Relaxed structures: LiH

In LiH, one Li atom in 27 was replaced by Mn, Co or Ga. All runs used one cell of 54 atoms, in which the atoms and the lattice relaxed.

Mn substituting for Li in LiH (Fm-3m), 1 in 27, relaxed in PBE (GPAW):
{"group": "Fm-3m", "cell": {"a": 12.01}, "sites": [["H", "4b", 0, 0, 0.5], ["H", "24e", 0, 0, 0.1455], ["H", "32f", 0.1684, 0.1684, 0.1684], ["H", "48i", 0, 0.1659, 0.3341], ["Li", "24e", 0, 0, 0.3359], ["Li", "32f", 0.1682, 0.1682, 0.3318], ["Li", "48h", 0, 0.1636, 0.1636], ["Mn", "4a", 0, 0, 0]]}

Co substituting for Li in LiH (Fm-3m), 1 in 27, spin-polarized, relaxed in PBE (GPAW):
{"group": "Fm-3m", "cell": {"a": 12.018}, "sites": [["Co", "4a", 0, 0, 0], ["H", "4b", 0, 0, 0.5], ["H", "24e", 0, 0, 0.149], ["H", "32f", 0.1673, 0.1673, 0.1673], ["H", "48i", 0, 0.1661, 0.3339], ["Li", "24e", 0, 0, 0.3352], ["Li", "32f", 0.1672, 0.1672, 0.3328], ["Li", "48h", 0, 0.1644, 0.1644]]}

Ga substituting for Li in LiH (Fm-3m), 1 in 27, relaxed in PBE (GPAW):
{"group": "Fm-3m", "cell": {"a": 12.25}, "sites": [["Ga", "4a", 0, 0, 0], ["H", "4b", 0, 0, 0.5], ["H", "24e", 0, 0, 0.1837], ["H", "32f", 0.1665, 0.1665, 0.1665], ["H", "48i", 0, 0.1669, 0.3331], ["Li", "24e", 0, 0, 0.336], ["Li", "32f", 0.1664, 0.1664, 0.3336], ["Li", "48h", 0, 0.1693, 0.1693]]}
